Crystal record: Cu2CaGeSe4 (I-42m)

This crystal was derived from Cu2ZnGeSe4 (I-42m) by replacing Zn by Ca.

How was it computed?
We optimised the atoms and lattice with plane-wave r2SCAN in VASP, keeping the symmetry. We then ran the hybrid HSE06 (VASP) on the result. For comparison we relaxed it with PBEsol (VASP) and the machine-learned potential PET-OMat-S.

Computing times, on virtual CPUs of a shared Intel Xeon server
Method | k-points | One run
r2SCAN (VASP) | 9×9×9 | not given
r2SCAN (GPAW) | 9×9×9 | 10 min on 8 CPUs
PBEsol (VASP) | 9×9×9 | not given
r2SCAN+D3(BJ) (GPAW) | 9×9×9 | 27 min on 2 CPUs
TPSSh (VASP) | 3×3×3 | not given
HSE06 (VASP) | 5×5×5 | not given
PET-OMat-S | n/a | under 1 s on 1 CPU
One run is the wall time to compute the 8-atom cell from scratch, at fixed geometry with those k-points, plus any analysis of its bands, orbitals and charges, which differs between methods. Semilocal runs correct the energies, forces and stresses of TPSSh (VASP) for a coarse k-mesh, and a single run's time leaves them out.

What does the calculation predict?
Property | Method and value
Band gap (eV) | r2SCAN gives 0.98, HSE06 gives 1.78, PBEsol gives 0.59
Formation energy (eV/atom) | r2SCAN gives −0.729, PBEsol gives −0.602, PET-OMat-S gives −0.622
Volume per atom (Å³) | r2SCAN gives 23.97, PBEsol gives 23.50, PET-OMat-S gives 24.61
Bulk modulus (GPa) | PET-OMat-S gives 47

In r2SCAN the gap is indirect; the valence edge is mainly Cu d and Se p; the conduction edge is mainly Se s, Se p and Ge s.

What is known of its stability?
At 0 K, PET-OMat-S finds a vibration that is very soft or unstable.

Where are the atoms?
The crystal is tetragonal (I-42m). Its primitive cell in POSCAR format:
Cu2CaGeSe4
1.0
-3.0825 3.0825 5.0456
3.0825 -3.0825 5.0456
3.0825 3.0825 -5.0456
Cu Ca Ge Se
2 1 1 4
Direct
0.25 0.75 0.5
0.75 0.25 0.5
0 0 0
0.5 0.5 0
0.1404 0.5734 0
0.4266 0.4266 0.567
0.5734 0.1404 0
0.8596 0.8596 0.433

Ca has 4 Se at 2.86 Å; Cu has 4 Se at 2.45 Å; Ge has 4 Se at 2.38 Å.